Relaxed structures: ZrNiBi

In ZrNiBi, one Ni atom in 8 was replaced by Fe, Cu or Pt. All runs used one cell of 24 atoms, in which the atoms and the lattice relaxed.

ZrNiBi (F-43m), relaxed in BEEF-vdW (VASP):
{"group": "F-43m", "cell": {"a": 6.315}, "sites": [["Bi", "4b", 0, 0, 0.5], ["Ni", "4d", 0.25, 0.25, 0.75], ["Zr", "4a", 0, 0, 0]]}

Fe substituting for Ni in ZrNiBi (F-43m), 1 in 8, relaxed in r2SCAN (our DFT code):
{"group": "F-43m", "cell": {"a": 12.465}, "sites": [["Bi", "16e", 0.1229, 0.1229, 0.3771], ["Bi", "16e", 0.1243, 0.1243, 0.8757], ["Fe", "4d", 0.25, 0.25, 0.75], ["Ni", "4c", 0.25, 0.25, 0.25], ["Ni", "24f", 0, 0, 0.2489], ["Zr", "16e", 0.1265, 0.1265, 0.1265], ["Zr", "16e", 0.1287, 0.1287, 0.6287]]}

Fe substituting for Ni in ZrNiBi (F-43m), 1 in 8, relaxed in PBEsol (our DFT code):
{"group": "F-43m", "cell": {"a": 12.372}, "sites": [["Bi", "16e", 0.1231, 0.1231, 0.3769], ["Bi", "16e", 0.1245, 0.1245, 0.8755], ["Fe", "4d", 0.25, 0.25, 0.75], ["Ni", "4c", 0.25, 0.25, 0.25], ["Ni", "24f", 0, 0, 0.249], ["Zr", "16e", 0.1264, 0.1264, 0.1264], ["Zr", "16e", 0.1284, 0.1284, 0.6284]]}

Fe substituting for Ni in ZrNiBi (F-43m), 1 in 8, relaxed in BEEF-vdW (VASP):
{"group": "F-43m", "cell": {"a": 12.61}, "sites": [["Bi", "16e", 0.1229, 0.1229, 0.3771], ["Bi", "16e", 0.1242, 0.1242, 0.8758], ["Fe", "4d", 0.25, 0.25, 0.75], ["Ni", "4c", 0.25, 0.25, 0.25], ["Ni", "24f", 0, 0, 0.2488], ["Zr", "16e", 0.1265, 0.1265, 0.1265], ["Zr", "16e", 0.129, 0.129, 0.629]]}

Fe substituting for Ni in ZrNiBi (F-43m), 1 in 8, relaxed in HSE06 (our DFT code):
{"group": "F-43m", "cell": {"a": 12.403}, "sites": [["Bi", "16e", 0.1224, 0.1224, 0.3776], ["Bi", "16e", 0.1234, 0.1234, 0.8766], ["Fe", "4d", 0.25, 0.25, 0.75], ["Ni", "4c", 0.25, 0.25, 0.25], ["Ni", "24f", 0, 0, 0.2495], ["Zr", "16e", 0.1269, 0.1269, 0.1269], ["Zr", "16e", 0.1303, 0.1303, 0.6303]]}

Cu substituting for Ni in ZrNiBi (F-43m), 1 in 8, relaxed in BEEF-vdW (VASP):
{"group": "F-43m", "cell": {"a": 12.687}, "sites": [["Bi", "16e", 0.1278, 0.1278, 0.8722], ["Bi", "16e", 0.1287, 0.1287, 0.3713], ["Cu", "4d", 0.25, 0.25, 0.75], ["Ni", "4c", 0.25, 0.25, 0.25], ["Ni", "24f", 0, 0, 0.2441], ["Zr", "16e", 0.1132, 0.1132, 0.6132], ["Zr", "16e", 0.1232, 0.1232, 0.1232]]}

Cu substituting for Ni in ZrNiBi (F-43m), 1 in 8, relaxed in r2SCAN (our DFT code, second run):
{"group": "F-43m", "cell": {"a": 12.534}, "sites": [["Bi", "16e", 0.1277, 0.1277, 0.8723], ["Bi", "16e", 0.1284, 0.1284, 0.3716], ["Cu", "4d", 0.25, 0.25, 0.75], ["Ni", "4c", 0.25, 0.25, 0.25], ["Ni", "24f", 0, 0, 0.2432], ["Zr", "16e", 0.1135, 0.1135, 0.6135], ["Zr", "16e", 0.1234, 0.1234, 0.1234]]}

Pt substituting for Ni in ZrNiBi (F-43m), 1 in 8, relaxed in r2SCAN (our DFT code):
{"group": "F-43m", "cell": {"a": 12.564}, "sites": [["Bi", "16e", 0.1199, 0.1199, 0.8801], ["Bi", "16e", 0.1244, 0.1244, 0.3756], ["Ni", "4c", 0.25, 0.25, 0.25], ["Ni", "24f", 0, 0, 0.249], ["Pt", "4d", 0.25, 0.25, 0.75], ["Zr", "16e", 0.1222, 0.1222, 0.6222], ["Zr", "16e", 0.1286, 0.1286, 0.1286]]}

Pt substituting for Ni in ZrNiBi (F-43m), 1 in 8, relaxed in PBEsol (our DFT code):
{"group": "F-43m", "cell": {"a": 12.472}, "sites": [["Bi", "16e", 0.12, 0.12, 0.88], ["Bi", "16e", 0.1245, 0.1245, 0.3755], ["Ni", "4c", 0.25, 0.25, 0.25], ["Ni", "24f", 0, 0, 0.2495], ["Pt", "4d", 0.25, 0.25, 0.75], ["Zr", "16e", 0.1222, 0.1222, 0.6222], ["Zr", "16e", 0.1284, 0.1284, 0.1284]]}

Pt substituting for Ni in ZrNiBi (F-43m), 1 in 8, relaxed in BEEF-vdW (VASP):
{"group": "F-43m", "cell": {"a": 12.715}, "sites": [["Bi", "16e", 0.1198, 0.1198, 0.8802], ["Bi", "16e", 0.1243, 0.1243, 0.3757], ["Ni", "4c", 0.25, 0.25, 0.25], ["Ni", "24f", 0, 0, 0.2496], ["Pt", "4d", 0.25, 0.25, 0.75], ["Zr", "16e", 0.1225, 0.1225, 0.6225], ["Zr", "16e", 0.1286, 0.1286, 0.1286]]}

Pt substituting for Ni in ZrNiBi (F-43m), 1 in 8, relaxed in HSE06 (our DFT code):
{"group": "F-43m", "cell": {"a": 12.496}, "sites": [["Bi", "16e", 0.1204, 0.1204, 0.8796], ["Bi", "16e", 0.1246, 0.1246, 0.3754], ["Ni", "4c", 0.25, 0.25, 0.25], ["Ni", "24f", 0, 0, 0.2485], ["Pt", "4d", 0.25, 0.25, 0.75], ["Zr", "16e", 0.1216, 0.1216, 0.6216], ["Zr", "16e", 0.1285, 0.1285, 0.1285]]}
